Relaxed structures: Ta3TiC3Si

One point defect at a time was put into Ta3TiC3Si: C vacancy (next to 3 Ta and 2 Ti); Ta vacancy (site 3 of 3); H interstitial. The perfect cell has 24 atoms. Its lattice was held, and the atoms relaxed.

A neutral C vacancy (next to 3 Ta and 2 Ti) in Ta3TiC3Si (Cm), 24-atom cell, relaxed in PBEsol:
23
Lattice="4.9688 -4.5701 -0.318 4.9688 4.5701 -0.318 -1.2704 0 6.8376" pbc="T T T"
Ta 9.888 0 -0.403
Ta 4.927 -1.524 -0.094
Ta 4.927 1.524 -0.094
C 3.549 -3.041 0.662
C 3.523 0 0.683
C 3.549 3.041 0.662
Ti 7.199 0 1.039
Ti 2.268 -1.585 1.293
Ti 2.268 1.585 1.293
C 5.935 -1.533 1.813
C 5.935 1.533 1.813
Ta 4.675 -3.064 2.545
Ta 4.66 0 2.538
Ta 4.675 3.064 2.545
Si 7.858 0 3.718
Si 2.846 -1.616 3.939
Si 2.846 1.616 3.939
Ta 6.202 -1.509 5.264
Ta 6.202 1.509 5.264
Ta 1.193 0 5.516
C 4.933 -3.043 5.92
C 4.941 0 5.946
C 4.933 3.043 5.92

A neutral C vacancy (next to 3 Ta and 2 Ti) in Ta3TiC3Si (Cm), 24-atom cell, relaxed in r2SCAN (doubtful: this method may have relaxed the cell to another structure than the given one):
23
Lattice="5.1882 -4.5728 -0.0685 5.1882 4.5728 -0.0685 -0.9784 0 6.9118" pbc="T T T"
Ta 5.229 -1.532 0.101
Ta 5.229 1.532 0.101
Ta 0.004 0 0.152
C 3.736 -3.041 0.838
C 3.736 3.041 0.838
C 3.715 0 0.862
Ti 2.374 -1.613 1.487
Ti 7.484 0 1.47
Ti 2.374 1.613 1.487
C 6.132 -1.537 2.096
C 6.132 1.537 2.096
Ta 4.781 -3.062 2.68
Ta 4.763 0 2.691
Ta 4.781 3.062 2.68
Si 3.238 -1.607 4.207
Si 8.488 0 4.245
Si 3.238 1.607 4.207
Ta 6.956 -1.515 5.8
Ta 1.761 0 5.847
Ta 6.956 1.515 5.8
C 5.621 -3.051 6.37
C 5.606 0 6.356
C 5.621 3.051 6.37

A neutral Ta vacancy (site 3 of 3) in Ta3TiC3Si (Cm), 24-atom cell, relaxed in PBEsol:
23
Lattice="4.9688 -4.5701 -0.318 4.9688 4.5701 -0.318 -1.2704 0 6.8376" pbc="T T T"
Ta 9.904 0 -0.491
Ta 4.845 -1.483 -0.065
Ta 4.845 1.483 -0.065
C 3.53 -3.043 0.621
C 3.53 3.043 0.621
C 3.613 0 0.814
Ti 7.195 0 0.988
Ti 2.225 -1.504 1.311
Ti 2.225 1.504 1.311
C 5.932 -1.533 1.81
C 5.932 1.533 1.81
C 0.948 0 2.098
Ta 4.657 -3.061 2.454
Ta 4.657 3.061 2.454
Ta 4.747 0 2.651
Si 7.866 0 3.634
Si 3.001 -1.753 4.015
Si 3.001 1.753 4.015
Ta 6.127 -1.573 5.266
Ta 6.127 1.573 5.266
C 4.928 -3.033 5.936
C 4.882 0 5.897
C 4.928 3.033 5.936

A neutral Ta vacancy (site 3 of 3) in Ta3TiC3Si (Cm), 24-atom cell, relaxed in r2SCAN (doubtful: this method may have relaxed the cell to another structure than the given one):
23
Lattice="5.1882 -4.5728 -0.0685 5.1882 4.5728 -0.0685 -0.9784 0 6.9118" pbc="T T T"
Ta 5.161 -1.49 0.138
Ta 0.1 0 0.095
Ta 5.161 1.49 0.138
C 3.746 -3.043 0.807
C 3.746 3.043 0.807
C 3.841 0 0.999
Ti 7.528 0 1.44
Ti 2.34 -1.502 1.468
Ti 2.34 1.502 1.468
C 6.146 -1.536 2.109
C 0.958 0 2.113
C 6.146 1.536 2.109
Ta 4.82 -3.065 2.641
Ta 4.82 3.065 2.641
Ta 4.86 0 2.814
Si 8.472 0 4.154
Si 3.31 -1.594 4.276
Si 3.31 1.594 4.276
Ta 6.913 -1.563 5.804
Ta 6.913 1.563 5.804
C 5.626 -3.006 6.399
C 5.592 0 6.363
C 5.626 3.006 6.399

A neutral H interstitial in Ta3TiC3Si (Cm), 24-atom cell, relaxed in PBEsol:
25
Lattice="4.9688 -4.5701 -0.318 4.9688 4.5701 -0.318 -1.2704 0 6.8376" pbc="T T T"
Ta 4.939 -1.523 -0.116
Ta 4.94 1.524 -0.093
Ta -0.029 -0.001 0.225
C 3.561 -3.046 0.65
C 3.561 -0.001 0.65
C 3.574 3.047 0.679
Ti 7.211 -0.005 1.012
Ti 2.242 -1.523 1.31
Ti 2.242 1.528 1.33
C 5.924 -1.523 1.739
C 5.927 1.513 1.805
C 0.959 0.01 2.122
Ta 4.671 -3.03 2.523
Ta 4.671 -0.017 2.523
Ta 4.676 3.047 2.539
Si 7.889 0.024 3.697
Si 2.607 -1.523 3.861
H 4.739 -1.523 3.862
Si 2.92 1.499 4.015
Ta 6.246 -1.523 5.249
Ta 6.209 1.521 5.257
Ta 1.241 0.003 5.575
C 4.966 -3.036 5.95
C 4.966 -0.011 5.95
C 4.96 3.047 5.943

A neutral H interstitial in Ta3TiC3Si (Cm), 24-atom cell, relaxed in r2SCAN (doubtful: this method may have relaxed the cell to another structure than the given one):
25
Lattice="5.1882 -4.5728 -0.0685 5.1882 4.5728 -0.0685 -0.9784 0 6.9118" pbc="T T T"
Ta 5.274 -1.524 0.109
Ta 5.276 1.524 0.096
Ta 0.088 0 0.164
C 3.788 -3.048 0.854
C 3.788 0 0.854
C 3.786 3.049 0.854
Ti 2.337 -1.524 1.517
Ti 7.523 0 1.461
Ti 2.335 1.524 1.529
C 6.158 -1.524 2.049
C 6.148 1.519 2.091
C 0.96 0.005 2.159
Ta 4.808 -3.044 2.687
Ta 4.808 -0.004 2.687
Ta 4.799 3.049 2.691
Si 3.024 -1.524 4.091
H 4.753 -1.524 4.118
Si 8.488 0.017 4.196
Si 3.299 1.508 4.265
Ta 7.035 -1.524 5.811
Ta 7.023 1.524 5.819
Ta 1.835 0 5.887
C 5.673 -3.04 6.374
C 5.673 -0.009 6.374
C 5.67 3.049 6.362
